HfNbO4 (P-421m)

The starting structure is that of NbO2 (P4_2/mnm), with 1/2 of the Nb replaced by Hf in one ordered arrangement.

We optimised the atoms and lattice with plane-wave r2SCAN in VASP, keeping the symmetry. We then ran the hybrid HSE06 (VASP) on the result. For comparison we relaxed it with the machine-learned potential MACE-MPA-0.

Computing times, on virtual CPUs of a shared AMD EPYC server
Method | k-points | One run
r2SCAN (VASP) | 6×6×5 | not given
r2SCAN (GPAW) | 6×6×5 | 3.2 min on 8 CPUs
TM (VASP) | 6×6×5 | not given
HSE06 (VASP) | 6×6×6 | not given
HSE12s (VASP) | 4×4×3 | not given
MACE-MPA-0 | n/a | under 1 s on 1 CPU
PBEsol+DMFT (w2dynamics) | 8×8×6 | not given
One run is the wall time to compute the 12-atom cell from scratch, at fixed geometry with those k-points, plus any analysis of its bands, orbitals and charges, which differs between methods. HSE06 (VASP) takes its exact exchange from every second k-point along each axis. DMFT's k-points and times are for primitive cells, which can have fewer atoms, and one run covers its bands and all the iterations of its loop.

HSE06 tends to make a metal's bands too wide and its moments too large, so a GGA is often nearer to measurement. The density of states is a broadened average over interpolated bands, and can be 20% or more from the value at the Fermi level itself.

The crystal is tetragonal (P-421m). Its primitive cell in POSCAR format:
HfNbO4
1.0
4.8092 0 0
0 4.8092 0
0 0 6.3054
O Nb Hf
8 2 2
Direct
0.1966 0.6966 0.6187
0.305 0.195 0.8724
0.8034 0.3034 0.6187
0.695 0.805 0.8724
0.195 0.695 0.1276
0.3034 0.1966 0.3813
0.805 0.305 0.1276
0.6966 0.8034 0.3813
0.5 0 0.6211
0 0.5 0.3789
0 0.5 0.8755
0.5 0 0.1245

Formation energy (eV/atom): r2SCAN gives −3.273, MACE-MPA-0 gives −3.107
Volume per atom (Å³): r2SCAN gives 12.15, MACE-MPA-0 gives 12.58
Bulk modulus (GPa): MACE-MPA-0 gives 197
Density of states within 0.4 eV of E_F (states/eV per atom): r2SCAN gives 0.56, HSE06 gives 0.37

It has no band gap in r2SCAN, and the states at the Fermi level are mainly Nb d. It has none in HSE06 either. Dynamical mean-field theory (PBEsol+DMFT in w2dynamics; U = 3.1 eV and J = 0.48 eV on Nb d; a static U of 8 eV on O p) describes the paramagnet at 600 K. Such results depend on U and J, and some true Mott insulators stay metals. The paramagnet is a metal whose quasiparticles are damped, so its mass enhancement is rough. It has a mass enhancement of 2.0 and no large unscreened d moment.

At 0 K, MACE-MPA-0 finds no imaginary vibration in a supercell of 48 atoms.